Relaxed structures: DyVO4

In DyVO4, a fraction x of the Dy atoms was replaced by Bi. Every composition used one cell of 12 atoms with 2 of these sites, and the atoms and the lattice relaxed.

DyBiV2O8 (I-4m2), spin-polarized, relaxed in r2SCAN (VASP):
{"group": "I-4m2", "cell": {"a": 7.22, "c": 6.386}, "sites": [["Bi", "2c", 0, 0.5, 0.25], ["Dy", "2a", 0, 0, 0], ["O", "8i", 0, 0.1805, 0.3259], ["O", "8i", 0, 0.3143, 0.9185], ["V", "2b", 0, 0, 0.5], ["V", "2d", 0, 0.5, 0.75]]}

BiVO4 (I41/amd), relaxed in PBEsol (our DFT code):
{"group": "I4_1/amd", "origin": 2, "cell": {"a": 7.304, "c": 6.405}, "sites": [["Bi", "4b", 0, 0.25, 0.375], ["O", "16h", 0, 0.0689, 0.705], ["V", "4a", 0, 0.25, 0.875]]}
